Relaxed structures: Ga2SeS

A uniaxial stress strained Ga2SeS along [1-100]. Positive strain is tensile. The atoms and the rest of the lattice relaxed, so that the only stress is the imposed one.

Ga2SeS (P3m1), -1% uniaxial strain along [1-100], relaxed in PBE+D3(BJ) (GPAW):
{"group": "Cm", "cell": {"a": 6.335, "b": 3.704, "c": 15.659, "beta": 90.01}, "sites": [["Ga", "2a", 0.3349, 0, 0.0812], ["Ga", "2a", 0.3353, 0, 0.9246], ["Ga", "2a", 0.4994, 0.5, 0.5805], ["Ga", "2a", 0.4999, 0.5, 0.4239], ["S", "2a", 0.0004, 0, 0.1494], ["S", "2a", 0.1648, 0.5, 0.6487], ["Se", "2a", 0.0004, 0, 0.8463], ["Se", "2a", 0.1649, 0.5, 0.3455]]}

Ga2SeS (P3m1), +1% uniaxial strain along [1-100], relaxed in PBE+D3(BJ) (GPAW):
{"group": "Cm", "cell": {"a": 6.463, "b": 3.686, "c": 15.582, "beta": 90.01}, "sites": [["Ga", "2a", 0.1681, 0.5, 0.0816], ["Ga", "2a", 0.1685, 0.5, 0.9242], ["Ga", "2a", 0.4994, 0.5, 0.5809], ["Ga", "2a", 0.4999, 0.5, 0.4235], ["S", "2a", 0.0004, 0, 0.1492], ["S", "2a", 0.3316, 0, 0.6486], ["Se", "2a", 0.0004, 0, 0.8464], ["Se", "2a", 0.3317, 0, 0.3457]]}

Ga2SeS (P3m1), +2% uniaxial strain along [1-100], relaxed in PBE+D3(BJ) (GPAW):
{"group": "Cm", "cell": {"a": 6.527, "b": 3.678, "c": 15.539, "beta": 90.02}, "sites": [["Ga", "2a", 0.1694, 0.5, 0.0818], ["Ga", "2a", 0.1703, 0.5, 0.9239], ["Ga", "2a", 0.4987, 0.5, 0.5812], ["Ga", "2a", 0.4997, 0.5, 0.4233], ["S", "2a", 0.0007, 0, 0.1491], ["S", "2a", 0.33, 0, 0.6485], ["Se", "2a", 0.0009, 0, 0.8464], ["Se", "2a", 0.3302, 0, 0.3457]]}

Ga2SeS (P3m1), +2% uniaxial strain along [1-100], other dimensions held, relaxed in PBE+D3(BJ) (GPAW):
{"group": "Cm", "cell": {"a": 6.527, "b": 3.694, "c": 15.622, "beta": 90.0}, "sites": [["Ga", "2a", 0.1687, 0.5, 0.9185], ["Ga", "2a", 0.1696, 0.5, 0.0757], ["Ga", "2a", 0.499, 0.5, 0.4191], ["Ga", "2a", 0.4999, 0.5, 0.5764], ["S", "2a", 0.0004, 0, 0.8517], ["S", "2a", 0.3307, 0, 0.3523], ["Se", "2a", 0.0007, 0, 0.1527], ["Se", "2a", 0.331, 0, 0.6534]]}
